Crystal record: Pb7S2Se5 (C2/m)

Pb7S2Se5 was built from Ge7S2Se5 (C2/m; itself made from GeSe by substitution) by replacing Ge by Pb.

GPAW relaxed the cell in PBEsol, with GPAW's PBE PAW data sets, plane waves to 550 eV, Gaussian smearing of 0.1 eV. That geometry also served for mBJ (VASP). A copy was also relaxed with the machine-learned potential PET-MAD-S 1.6.

Computing times, on virtual CPUs of a shared server
Method | k-points | One run
PBEsol (GPAW) | 6×6×3 | 5.7 min on 8 CPUs
mBJ (VASP) | 6×6×3 | not given
PET-MAD-S 1.6 | n/a | under 1 s on 1 CPU
One run is the wall time to compute the 14-atom cell from scratch, at fixed geometry with those k-points, plus any analysis of its bands, orbitals and charges, which differs between methods.

Spin-orbit coupling is left out of the properties listed below, though the crystal holds Pb. The formation energy's elemental references include the S8 molecule.

The crystal is monoclinic (C2/m). Its primitive cell in POSCAR format:
Pb7S2Se5
1.0
0 -4.2706 0
-9.3025 2.1353 -0.0004
3.9164 0 -9.6923
S Pb Se
2 7 5
Direct
0.57 0.1399 0.209
0.43 0.8601 0.791
0.5693 0.1385 0.7169
0.7128 0.4257 0.1477
0.8601 0.7203 0.5821
0 0 0
0.1399 0.2797 0.4179
0.2872 0.5743 0.8523
0.4307 0.8615 0.2831
0.7107 0.4214 0.6365
0.8554 0.7107 0.0696
0 0 0.5
0.1446 0.2893 0.9304
0.2893 0.5786 0.3635

At 0 K, PET-MAD-S 1.6 finds no imaginary vibration in a supercell of 56 atoms.

Band gap (eV): PBEsol gives 0.11, mBJ gives 0.85
Formation energy (eV/atom): PBEsol gives −0.535, PET-MAD-S 1.6 gives −0.688
Volume per atom (Å³): PBEsol gives 27.50, PET-MAD-S 1.6 gives 28.75
Bulk modulus (GPa): PET-MAD-S 1.6 gives 50

The PBEsol gap is so narrow that the bands may be crossed or inverted.

A sample of this composition has been made, with a cell that fits Fm-3m (Safrani et al., 2015).